Relaxed structures: Ni4N

In Ni4N, every Ni atom was replaced by Mn, Co or Ga. Each began in the structure of Ni4N, and the atoms and the lattice relaxed within its symmetry.

Ga4N (Pm-3m), unstable to distortion according to a learned potential, relaxed in PBE (VASP):
{"group": "Pm-3m", "cell": {"a": 4.372}, "sites": [["Ga", "1a", 0, 0, 0], ["Ga", "3c", 0, 0.5, 0.5], ["N", "1b", 0.5, 0.5, 0.5]]}

Ga4N (Pm-3m), unstable to distortion according to a learned potential, relaxed in r2SCAN (VASP):
{"group": "Pm-3m", "cell": {"a": 4.295}, "sites": [["Ga", "1a", 0, 0, 0], ["Ga", "3c", 0, 0.5, 0.5], ["N", "1b", 0.5, 0.5, 0.5]]}

Ga4N (Pm-3m), unstable to distortion according to a learned potential, relaxed in LDA (SIESTA):
{"group": "Pm-3m", "cell": {"a": 4.277}, "sites": [["Ga", "1a", 0, 0, 0], ["Ga", "3c", 0, 0.5, 0.5], ["N", "1b", 0.5, 0.5, 0.5]]}

Ga4N (Pm-3m), held on the lattice of Ni4N, relaxed in PBE (VASP):
{"group": "Pm-3m", "cell": {"a": 3.73}, "sites": [["Ga", "1a", 0, 0, 0], ["Ga", "3c", 0, 0.5, 0.5], ["N", "1b", 0.5, 0.5, 0.5]]}
